Computed properties of TlIn2WO3F3 (R3)

TlIn2WO3F3 was built from Tl3WO3F3 (R3) by replacing 66.7% of the Tl by In in an ordered pattern.

How was it computed?
r2SCAN: meta-GGA DFT (VASP), gave the structure
HSE06: hybrid DFT (VASP), relaxed for itself
PBEsol: plane-wave DFT (VASP), relaxed for itself
PET-OMat-S: machine-learned potential, relaxed for itself

Computing times, on virtual CPUs of a shared Intel Xeon server
Method | k-points | One run
r2SCAN (VASP) | 5×5×5 | 3.5 min on 4 CPUs
PBEsol (VASP) | 5×5×5 | 3.1 min on 2 CPUs
HSE06 (VASP) | 2×2×2 | 6.1 min on 2 CPUs
r2SCANh (VASP) | 3×3×3 | 2.5 min on 12 CPUs
PET-OMat-S | n/a | under 1 s on 1 CPU
One run is the wall time to compute the 10-atom cell from scratch, at fixed geometry with those k-points, plus any analysis of its bands, orbitals and charges, which differs between methods. Semilocal runs correct the energies, forces and stresses of HSE06 (VASP) for a coarse k-mesh, and a single run's time leaves them out.

A machine-learned potential finds that this structure, once disturbed, distorts and gains at least 14 meV per atom. Spin-orbit coupling is left out of the properties listed below, though the crystal holds Tl and W. Optical values are for the mean permittivity over polarisations, from direct transitions, broadened by 0.1 eV or more, and lack excitons, local fields and phonons. They have a k-mesh of their own (8×8×8), which can leave them a few per cent off. For HSE06 they come from its own bands, often on a coarser mesh. The onset of absorption is not the band gap. In tests on known crystals, it was typically 23% too low in PBEsol and 8% too low in r2SCAN, but 9% too high with the hybrid HSE06. In tests on transparent crystals, the index at 589 nm was typically 11% too high in PBEsol and 6% too high in r2SCAN, and 3 or 4% off with the hybrid HSE06. The HSE06 k-mesh is coarse, which can put its gap about 0.1 eV off.

Where are the atoms?
The crystal is trigonal, R3 (No. 146, hexagonal axes), with a = 6.662 Å, c = 13.880 Å. Its sites are O 9b (0.4140, 0.1109, 0.1426); F 9b (0.3236, 0.4409, 0.3092); W 3a (0, 0, 0.7510); In 3a (0, 0, 0.9965), 3a (0, 0, 0.4927); Tl 3a (0, 0, 0.2438).

What does the calculation predict?
Property | r2SCAN | HSE06 | PBEsol | PET-OMat-S
Band gap (eV) | 2.34 | 3.18 | 1.94 | n/a
Formation energy (eV/atom) | −1.997 | −1.848 | −1.832 | n/a
Volume per atom (Å³) | 17.78 | 18.58 | 17.34 | 19.04
Onset of strong absorption (10 per μm), in eV | 2.82 | 3.64 | 2.48 | n/a
Reflectance at 589 nm (%) | 19.2 | 13.5 | 24.4 | n/a
Refractive index at 589 nm | 2.56 | 2.16 | 2.96 | n/a

In r2SCAN the gap is indirect; the valence edge is mainly In s and O p.

What is known of its stability?
At 0 K, PET-OMat-S finds almost no stiffness against one strain.